Sb4SSe2Te3 (Cm)

The starting structure is that of Sb4Se3Te3 (Cm), with 1/3 of the Se replaced by S in one ordered arrangement.

Method
We optimised the atoms and lattice with plane-wave PBE+D3(BJ) in VASP, keeping the symmetry. For comparison we relaxed it with the machine-learned potential PET-MAD-S 1.6+D3(BJ).

Computing times, on virtual CPUs of a shared server
Method | k-points | One run
PBE+D3(BJ) (VASP) | 6×4×6 | not given
HSE06@PBE (GPAW) | 4×2×4 | 6.2 min on 8 CPUs
PET-MAD-S 1.6+D3(BJ) | n/a | under 1 s on 1 CPU
One run is the wall time to compute the 10-atom cell from scratch, at fixed geometry with those k-points, plus any analysis of its bands, orbitals and charges, which differs between methods.

The formation energy's elemental references include the S8 molecule.

Structure
The crystal is monoclinic (Cm). Its primitive cell in JSON:
{"lattice_angstrom": [[0.0, 4.1222, 0.0], [-0.8543, 0.0, 7.0911], [9.695, -2.0611, -0.0583]], "species": ["S", "Se", "Se", "Sb", "Sb", "Sb", "Sb", "Te", "Te", "Te"], "fractional": [[0.9985, 0.0, 0.9969], [0.4977, 0.4996, 0.9954], [0.3275, 0.1063, 0.6551], [0.9081, 0.2931, 0.8163], [0.4099, 0.8129, 0.8199], [0.5856, 0.1902, 0.1713], [0.0916, 0.7016, 0.1832], [0.8192, 0.6075, 0.6385], [0.1782, 0.388, 0.3564], [0.6835, 0.9008, 0.3671]]}

Properties
Method | Formation energy (eV/atom) | Volume per atom (Å³) | Bulk modulus (GPa)
PBE+D3(BJ) | −0.224 | 28.32 | n/a
PET-MAD-S 1.6+D3(BJ) | −0.234 | 29.55 | 28

Stability
At 0 K, PET-MAD-S 1.6+D3(BJ) finds no imaginary vibration in a supercell of 80 atoms.